Relaxed structures: Pt2NiZn

In Pt2NiZn, every Ni atom was replaced by Cu or Ir. Each began in the structure of Pt2NiZn, and the atoms and the lattice relaxed within its symmetry.

Pt2NiZn (Cmmm), relaxed in PBEsol (our DFT code):
{"group": "Cmmm", "cell": {"a": 5.512, "b": 6.996, "c": 2.762}, "sites": [["Ni", "2a", 0, 0, 0], ["Pt", "4f", 0.25, 0.25, 0.5], ["Zn", "2b", 0, 0.5, 0]]}

Pt2NiZn (Cmmm), relaxed in LDA (VASP):
{"group": "Cmmm", "cell": {"a": 5.486, "b": 6.925, "c": 2.75}, "sites": [["Ni", "2a", 0, 0, 0], ["Pt", "4f", 0.25, 0.25, 0.5], ["Zn", "2b", 0, 0.5, 0]]}

Pt2NiZn (Cmmm), relaxed in vdW-DF2 (VASP):
{"group": "Cmmm", "cell": {"a": 5.799, "b": 7.262, "c": 2.912}, "sites": [["Ni", "2a", 0, 0, 0], ["Pt", "4f", 0.25, 0.25, 0.5], ["Zn", "2b", 0, 0.5, 0]]}

Pt2NiZn (Cmmm), relaxed in rSCAN (VASP):
{"group": "Cmmm", "cell": {"a": 5.559, "b": 6.972, "c": 2.791}, "sites": [["Ni", "2a", 0, 0, 0], ["Pt", "4f", 0.25, 0.25, 0.5], ["Zn", "2b", 0, 0.5, 0]]}

Pt2NiZn (Cmmm), relaxed in HSE06 (our DFT code):
{"group": "Cmmm", "cell": {"a": 5.554, "b": 6.948, "c": 2.802}, "sites": [["Ni", "2a", 0, 0, 0], ["Pt", "4f", 0.25, 0.25, 0.5], ["Zn", "2b", 0, 0.5, 0]]}

Pt2CuZn (Cmmm), relaxed in LDA (VASP):
{"group": "Cmmm", "cell": {"a": 5.576, "b": 6.816, "c": 2.803}, "sites": [["Cu", "2a", 0, 0, 0], ["Pt", "4f", 0.25, 0.25, 0.5], ["Zn", "2b", 0, 0.5, 0]]}

Pt2CuZn (Cmmm), relaxed in rSCAN (VASP):
{"group": "Cmmm", "cell": {"a": 5.64, "b": 6.906, "c": 2.837}, "sites": [["Cu", "2a", 0, 0, 0], ["Pt", "4f", 0.25, 0.25, 0.5], ["Zn", "2b", 0, 0.5, 0]]}

Pt2CuZn (Cmmm), relaxed in HSE12s (our DFT code):
{"group": "Cmmm", "cell": {"a": 5.618, "b": 7.018, "c": 2.823}, "sites": [["Cu", "2a", 0, 0, 0], ["Pt", "4f", 0.25, 0.25, 0.5], ["Zn", "2b", 0, 0.5, 0]]}

Pt2CuZn (Cmmm), relaxed in HSE06 (our DFT code):
{"group": "Cmmm", "cell": {"a": 5.619, "b": 7.021, "c": 2.823}, "sites": [["Cu", "2a", 0, 0, 0], ["Pt", "4f", 0.25, 0.25, 0.5], ["Zn", "2b", 0, 0.5, 0]]}

Pt2IrZn (Cmmm), relaxed in LDA (VASP):
{"group": "Cmmm", "cell": {"a": 5.474, "b": 7.581, "c": 2.722}, "sites": [["Ir", "2a", 0, 0, 0], ["Pt", "4f", 0.25, 0.25, 0.5], ["Zn", "2b", 0, 0.5, 0]]}

Pt2IrZn (Cmmm), relaxed in vdW-DF2 (VASP):
{"group": "Cmmm", "cell": {"a": 5.786, "b": 7.91, "c": 2.864}, "sites": [["Ir", "2a", 0, 0, 0], ["Pt", "4f", 0.25, 0.25, 0.5], ["Zn", "2b", 0, 0.5, 0]]}

Pt2IrZn (Cmmm), relaxed in rSCAN (VASP):
{"group": "Cmmm", "cell": {"a": 5.546, "b": 7.637, "c": 2.75}, "sites": [["Ir", "2a", 0, 0, 0], ["Pt", "4f", 0.25, 0.25, 0.5], ["Zn", "2b", 0, 0.5, 0]]}

Pt2IrZn (Cmmm), relaxed in HSE12s (our DFT code):
{"group": "Cmmm", "cell": {"a": 5.561, "b": 7.547, "c": 2.732}, "sites": [["Ir", "2a", 0, 0, 0], ["Pt", "4f", 0.25, 0.25, 0.5], ["Zn", "2b", 0, 0.5, 0]]}

Pt2IrZn (Cmmm), relaxed in HSE06 (our DFT code):
{"group": "Cmmm", "cell": {"a": 5.569, "b": 7.568, "c": 2.736}, "sites": [["Ir", "2a", 0, 0, 0], ["Pt", "4f", 0.25, 0.25, 0.5], ["Zn", "2b", 0, 0.5, 0]]}

Pt2IrZn (Cmmm), held on the lattice of Pt2NiZn, relaxed in r2SCAN (our DFT code):
{"group": "Cmmm", "cell": {"a": 5.55, "b": 6.982, "c": 2.786}, "sites": [["Ir", "2a", 0, 0, 0], ["Pt", "4f", 0.25, 0.25, 0.5], ["Zn", "2b", 0, 0.5, 0]]}

Pt2IrZn (Cmmm), held on the lattice of Pt2NiZn, relaxed in PBEsol (our DFT code):
{"group": "Cmmm", "cell": {"a": 5.512, "b": 6.996, "c": 2.762}, "sites": [["Ir", "2a", 0, 0, 0], ["Pt", "4f", 0.25, 0.25, 0.5], ["Zn", "2b", 0, 0.5, 0]]}

Pt2IrZn (Cmmm), held on the lattice of Pt2NiZn, relaxed in LDA (VASP):
{"group": "Cmmm", "cell": {"a": 5.486, "b": 6.925, "c": 2.75}, "sites": [["Ir", "2a", 0, 0, 0], ["Pt", "4f", 0.25, 0.25, 0.5], ["Zn", "2b", 0, 0.5, 0]]}

Pt2IrZn (Cmmm), held on the lattice of Pt2NiZn, relaxed in rSCAN (VASP):
{"group": "Cmmm", "cell": {"a": 5.558, "b": 6.975, "c": 2.791}, "sites": [["Ir", "2a", 0, 0, 0], ["Pt", "4f", 0.25, 0.25, 0.5], ["Zn", "2b", 0, 0.5, 0]]}

Pt2IrZn (Cmmm), held on the lattice of Pt2NiZn, relaxed in HSE12s (our DFT code):
{"group": "Cmmm", "cell": {"a": 5.544, "b": 6.936, "c": 2.8}, "sites": [["Ir", "2a", 0, 0, 0], ["Pt", "4f", 0.25, 0.25, 0.5], ["Zn", "2b", 0, 0.5, 0]]}

Pt2IrZn (Cmmm), held on the lattice of Pt2NiZn, relaxed in HSE06 (our DFT code):
{"group": "Cmmm", "cell": {"a": 5.554, "b": 6.948, "c": 2.802}, "sites": [["Ir", "2a", 0, 0, 0], ["Pt", "4f", 0.25, 0.25, 0.5], ["Zn", "2b", 0, 0.5, 0]]}
